Crystal record: Au3Ge (Pm-3m)

Au3Ge was built from Cu3Ge (Pm-3m) by replacing Cu by Au.

r2SCAN: meta-GGA DFT, gave the structure
HSE06: hybrid DFT, relaxed for itself

Computing times, on virtual CPUs of a shared AMD EPYC server
Method | k-points | One run
r2SCAN | 10×10×10 | 25 s on 1 CPU
r2SCAN+D3(BJ)+SOC | 10×10×10 | 41 s on 1 CPU
HSE06 | 8×8×8 | 30 s on 4 CPUs
One run is the wall time to compute the 4-atom cell from scratch, at fixed geometry with those k-points, plus any analysis of its bands, orbitals and charges, which differs between methods.

A machine-learned potential finds that this structure, once disturbed, distorts and gains at least 49 meV per atom. The plasma energy is the unscreened one, from the bands' slopes on the Fermi surface, which was sampled on a fine grid of its own, and not on the k-mesh. It is not the plasmon's energy, which is shifted by transitions between bands. Among metals that have been measured, Drude fits to optical data mostly come within 10% of such values for simple and noble metals. They are up to about 40% lower for transition metals and their compounds, and lower still for strongly correlated ones. Spin-orbit coupling can matter with Au: in tests on metals with 5d elements, it lowered the plasma energy by 5% typically and 17% at most. The product ρλ of resistivity and mean free path follows from the Fermi surface alone, which was sampled on a fine grid of its own, and not on the k-mesh. It assumes one mean free path λ for all electrons, and gives neither ρ nor λ by itself. The smaller it is, the less resistivity a thin film's or wire's surfaces add. As a guide to real films it is rough: among metals that have been measured, fits to resistivity against thickness match it for some, and are larger for most, at times tenfold. Spin-orbit coupling can matter with Au: in tests on W and Pt, it raised ρλ by 10 to 25%. HSE06 tends to make a metal's bands too wide and its moments too large, so a GGA is often nearer to measurement.

data_Au3Ge
_symmetry_space_group_name_H-M 'Pm-3m'
_symmetry_Int_Tables_number 221
_cell_length_a 4.148
_cell_length_b 4.148
_cell_length_c 4.148
_cell_angle_alpha 90
_cell_angle_beta 90
_cell_angle_gamma 90
loop_
_atom_site_label
_atom_site_fract_x
_atom_site_fract_y
_atom_site_fract_z
Au1 0 0.5 0.5
Ge1 0 0 0

At 0 K, PBEsol in a DFT program finds no imaginary vibration at the zone centre, though the machine-learned potential PET-OMAD-S finds almost no stiffness against one strain. In r2SCAN it is unstable against its elements.

Formation energy (eV/atom): r2SCAN gives 0.173, HSE06 gives 0.138
Volume per atom (Å³): r2SCAN gives 17.84, HSE06 gives 17.82
Drude plasma energy (mean over directions), in eV: r2SCAN gives 6.54
Resistivity times mean free path, ρλ (mean over directions), in 10⁻¹⁶ Ω m²: r2SCAN gives 11.75

It has no band gap in r2SCAN. It has none in HSE06 either.